Relaxed structures: Mn2SeTe

A uniaxial stress strained Mn2SeTe along [001]. Positive strain is tensile. The atoms and the rest of the lattice relaxed, so that the only stress is the imposed one.

Mn2SeTe (P2/m), spin-polarized, relaxed in r2SCAN (VASP):
{"group": "P2/m", "cell": {"a": 3.993, "b": 3.994, "c": 5.634, "beta": 90.03}, "sites": [["Mn", "1c", 0, 0, 0.5], ["Mn", "1e", 0.5, 0.5, 0], ["Se", "1a", 0, 0, 0], ["Te", "1h", 0.5, 0.5, 0.5]]}

Mn2SeTe (P2/m), spin-polarized, relaxed in PBE (GPAW):
{"group": "P2/m", "cell": {"a": 3.96, "b": 3.961, "c": 5.586, "beta": 90.01}, "sites": [["Mn", "1c", 0, 0, 0.5], ["Mn", "1e", 0.5, 0.5, 0], ["Se", "1a", 0, 0, 0], ["Te", "1h", 0.5, 0.5, 0.5]]}

Mn2SeTe (P2/m), -3% uniaxial strain along [001], spin-polarized, relaxed in r2SCAN (VASP):
{"group": "Pmmm", "cell": {"a": 4.021, "b": 4.024, "c": 5.465}, "sites": [["Mn", "1a", 0, 0, 0], ["Mn", "1h", 0.5, 0.5, 0.5], ["Se", "1f", 0.5, 0.5, 0], ["Te", "1c", 0, 0, 0.5]]}

Mn2SeTe (P2/m), -3% uniaxial strain along [001], spin-polarized, relaxed in PBE (GPAW):
{"group": "P2/m", "cell": {"a": 3.996, "b": 3.983, "c": 5.419, "beta": 90.05}, "sites": [["Mn", "1d", 0.5, 0, 0], ["Mn", "1f", 0, 0.5, 0.5], ["Se", "1b", 0, 0.5, 0], ["Te", "1g", 0.5, 0, 0.5]]}

Mn2SeTe (P2/m), -1.5% uniaxial strain along [001], spin-polarized, relaxed in r2SCAN (VASP):
{"group": "P2/m", "cell": {"a": 4.008, "b": 4.007, "c": 5.55, "beta": 90.01}, "sites": [["Mn", "1b", 0, 0.5, 0], ["Mn", "1g", 0.5, 0, 0.5], ["Se", "1d", 0.5, 0, 0], ["Te", "1f", 0, 0.5, 0.5]]}

Mn2SeTe (P2/m), -1.5% uniaxial strain along [001], spin-polarized, relaxed in PBE (GPAW):
{"group": "P2/m", "cell": {"a": 3.976, "b": 3.972, "c": 5.503, "beta": 90.03}, "sites": [["Mn", "1d", 0.5, 0, 0], ["Mn", "1f", 0, 0.5, 0.5], ["Se", "1b", 0, 0.5, 0], ["Te", "1g", 0.5, 0, 0.5]]}

Mn2SeTe (P2/m), +1.5% uniaxial strain along [001], spin-polarized, relaxed in r2SCAN (VASP):
{"group": "P2/m", "cell": {"a": 3.98, "b": 3.981, "c": 5.719, "beta": 90.06}, "sites": [["Mn", "1c", 0, 0, 0.5], ["Mn", "1e", 0.5, 0.5, 0], ["Se", "1a", 0, 0, 0], ["Te", "1h", 0.5, 0.5, 0.5]]}

Mn2SeTe (P2/m), +1.5% uniaxial strain along [001], spin-polarized, relaxed in PBE (GPAW):
{"group": "P2/m", "cell": {"a": 3.944, "b": 3.952, "c": 5.67, "beta": 90.06}, "sites": [["Mn", "1c", 0, 0, 0.5], ["Mn", "1e", 0.5, 0.5, 0], ["Se", "1a", 0, 0, 0], ["Te", "1h", 0.5, 0.5, 0.5]]}

Mn2SeTe (P2/m), +3% uniaxial strain along [001], spin-polarized, relaxed in r2SCAN (VASP):
{"group": "P2/m", "cell": {"a": 3.967, "b": 3.969, "c": 5.803, "beta": 90.08}, "sites": [["Mn", "1c", 0, 0, 0.5], ["Mn", "1e", 0.5, 0.5, 0], ["Se", "1a", 0, 0, 0], ["Te", "1h", 0.5, 0.5, 0.5]]}

Mn2SeTe (P2/m), +3% uniaxial strain along [001], spin-polarized, relaxed in PBE (GPAW):
{"group": "P2/m", "cell": {"a": 3.931, "b": 3.942, "c": 5.754, "beta": 90.11}, "sites": [["Mn", "1c", 0, 0, 0.5], ["Mn", "1e", 0.5, 0.5, 0], ["Se", "1a", 0, 0, 0], ["Te", "1h", 0.5, 0.5, 0.5]]}

Mn2SeTe (P2/m), +3% uniaxial strain along [001], other dimensions held, spin-polarized, relaxed in r2SCAN (VASP):
{"group": "P2/m", "cell": {"a": 3.993, "b": 3.994, "c": 5.803, "beta": 90.04}, "sites": [["Mn", "1c", 0, 0, 0.5], ["Mn", "1e", 0.5, 0.5, 0], ["Se", "1a", 0, 0, 0], ["Te", "1h", 0.5, 0.5, 0.5]]}

Mn2SeTe (P2/m), +3% uniaxial strain along [001], other dimensions held, spin-polarized, relaxed in PBE (GPAW):
{"group": "P2/m", "cell": {"a": 3.96, "b": 3.961, "c": 5.754, "beta": 90.01}, "sites": [["Mn", "1c", 0, 0, 0.5], ["Mn", "1e", 0.5, 0.5, 0], ["Se", "1a", 0, 0, 0], ["Te", "1h", 0.5, 0.5, 0.5]]}
